Relaxed structures: GaSn2Sb

In GaSn2Sb, one Ga atom in 8 was replaced by Cd, In or Pb. All runs used one cell of 32 atoms, in which the atoms and the lattice relaxed.

GaSn2Sb (I-42d), relaxed in PBEsol:
{"group": "I-42d", "cell": {"a": 6.339, "c": 12.72}, "sites": [["Ga", "4a", 0, 0, 0], ["Sb", "4b", 0, 0, 0.5], ["Sn", "8d", 0.2198, 0.75, 0.125]]}

GaSn2Sb (I-42d), relaxed in r2SCAN+rVV10:
{"group": "I-42d", "cell": {"a": 6.332, "c": 12.704}, "sites": [["Ga", "4a", 0, 0, 0], ["Sb", "4b", 0, 0, 0.5], ["Sn", "8d", 0.2192, 0.75, 0.125]]}

Cd substituting for Ga in GaSn2Sb (I-42d), 1 in 8, relaxed in r2SCAN:
{"group": "I-4", "cell": {"a": 8.996, "c": 25.834}, "sites": [["Cd", "2b", 0, 0, 0.5], ["Ga", "2a", 0, 0, 0], ["Ga", "2c", 0, 0.5, 0.25], ["Ga", "2d", 0, 0.5, 0.75], ["Ga", "8g", 0.247, 0.7528, 0.8742], ["Sb", "4e", 0, 0, 0.2529], ["Sb", "4f", 0, 0.5, 0.0009], ["Sb", "8g", 0.2462, 0.7523, 0.126], ["Sn", "8g", 0.0147, 0.2676, 0.6866], ["Sn", "8g", 0.0149, 0.7652, 0.938], ["Sn", "8g", 0.0149, 0.7596, 0.4342], ["Sn", "8g", 0.0161, 0.2615, 0.1894]]}

Cd substituting for Ga in GaSn2Sb (I-42d), 1 in 8, relaxed in PBEsol:
{"group": "I-4", "cell": {"a": 8.958, "c": 25.716}, "sites": [["Cd", "2b", 0, 0, 0.5], ["Ga", "2a", 0, 0, 0], ["Ga", "2c", 0, 0.5, 0.25], ["Ga", "2d", 0, 0.5, 0.75], ["Ga", "8g", 0.2467, 0.7528, 0.8743], ["Sb", "4e", 0, 0, 0.253], ["Sb", "4f", 0, 0.5, 0.001], ["Sb", "8g", 0.2462, 0.7519, 0.126], ["Sn", "8g", 0.0144, 0.7649, 0.9381], ["Sn", "8g", 0.0147, 0.2675, 0.6865], ["Sn", "8g", 0.015, 0.7601, 0.4344], ["Sn", "8g", 0.0161, 0.2614, 0.1894]]}

In substituting for Ga in GaSn2Sb (I-42d), 1 in 8, relaxed in r2SCAN:
{"group": "I-4", "cell": {"a": 9.04, "c": 25.657}, "sites": [["Ga", "2a", 0, 0, 0], ["Ga", "2c", 0, 0.5, 0.25], ["Ga", "2d", 0, 0.5, 0.75], ["Ga", "8g", 0.2469, 0.7524, 0.8738], ["In", "2b", 0, 0, 0.5], ["Sb", "4e", 0, 0, 0.2521], ["Sb", "4f", 0, 0.5, 0.0002], ["Sb", "8g", 0.2472, 0.2472, 0.8741], ["Sn", "8g", 0.0146, 0.2666, 0.687], ["Sn", "8g", 0.0151, 0.2621, 0.1891], ["Sn", "8g", 0.0153, 0.7552, 0.4342], ["Sn", "8g", 0.0156, 0.7659, 0.9377]]}

In substituting for Ga in GaSn2Sb (I-42d), 1 in 8, relaxed in PBEsol:
{"group": "I-4", "cell": {"a": 9.004, "c": 25.552}, "sites": [["Ga", "2a", 0, 0, 0], ["Ga", "2c", 0, 0.5, 0.25], ["Ga", "2d", 0, 0.5, 0.75], ["Ga", "8g", 0.2465, 0.7523, 0.8737], ["In", "2b", 0, 0, 0.5], ["Sb", "4e", 0, 0, 0.2522], ["Sb", "4f", 0, 0.5, 0.0001], ["Sb", "8g", 0.2472, 0.7527, 0.1258], ["Sn", "8g", 0.0143, 0.2665, 0.687], ["Sn", "8g", 0.015, 0.262, 0.1891], ["Sn", "8g", 0.0154, 0.7657, 0.9378], ["Sn", "8g", 0.0154, 0.7551, 0.4342]]}

Pb substituting for Ga in GaSn2Sb (I-42d), 1 in 8, relaxed in r2SCAN:
{"group": "I-4", "cell": {"a": 9.081, "c": 25.736}, "sites": [["Ga", "2a", 0, 0, 0], ["Ga", "2c", 0, 0.5, 0.25], ["Ga", "2d", 0, 0.5, 0.75], ["Ga", "8g", 0.2425, 0.7512, 0.8726], ["Pb", "2b", 0, 0, 0.5], ["Sb", "4e", 0, 0, 0.2519], ["Sb", "4f", 0, 0.5, 0.5011], ["Sb", "8g", 0.2461, 0.247, 0.8739], ["Sn", "8g", 0.0133, 0.2662, 0.6875], ["Sn", "8g", 0.0151, 0.2627, 0.1893], ["Sn", "8g", 0.0154, 0.7676, 0.9377], ["Sn", "8g", 0.0169, 0.7469, 0.4319]]}

Pb substituting for Ga in GaSn2Sb (I-42d), 1 in 8, relaxed in PBEsol:
{"group": "I-4", "cell": {"a": 9.043, "c": 25.613}, "sites": [["Ga", "2a", 0, 0, 0], ["Ga", "2c", 0, 0.5, 0.25], ["Ga", "2d", 0, 0.5, 0.75], ["Ga", "8g", 0.2419, 0.7507, 0.8724], ["Pb", "2b", 0, 0, 0.5], ["Sb", "4e", 0, 0, 0.2518], ["Sb", "4f", 0, 0.5, 0.5011], ["Sb", "8g", 0.2463, 0.2468, 0.874], ["Sn", "8g", 0.0125, 0.266, 0.6876], ["Sn", "8g", 0.0149, 0.2627, 0.1893], ["Sn", "8g", 0.0152, 0.7674, 0.9377], ["Sn", "8g", 0.0174, 0.7466, 0.4318]]}

Pb substituting for Ga in GaSn2Sb (I-42d), 1 in 8, relaxed in r2SCAN+rVV10:
{"group": "I-4", "cell": {"a": 9.033, "c": 25.591}, "sites": [["Ga", "2a", 0, 0, 0], ["Ga", "2c", 0, 0.5, 0.25], ["Ga", "2d", 0, 0.5, 0.75], ["Ga", "8g", 0.2423, 0.7511, 0.8725], ["Pb", "2b", 0, 0, 0.5], ["Sb", "4e", 0, 0, 0.252], ["Sb", "4f", 0, 0.5, 0.5012], ["Sb", "8g", 0.2459, 0.2468, 0.874], ["Sn", "8g", 0.0131, 0.2665, 0.6875], ["Sn", "8g", 0.0153, 0.2628, 0.1894], ["Sn", "8g", 0.0157, 0.7678, 0.9377], ["Sn", "8g", 0.0172, 0.7469, 0.4318]]}
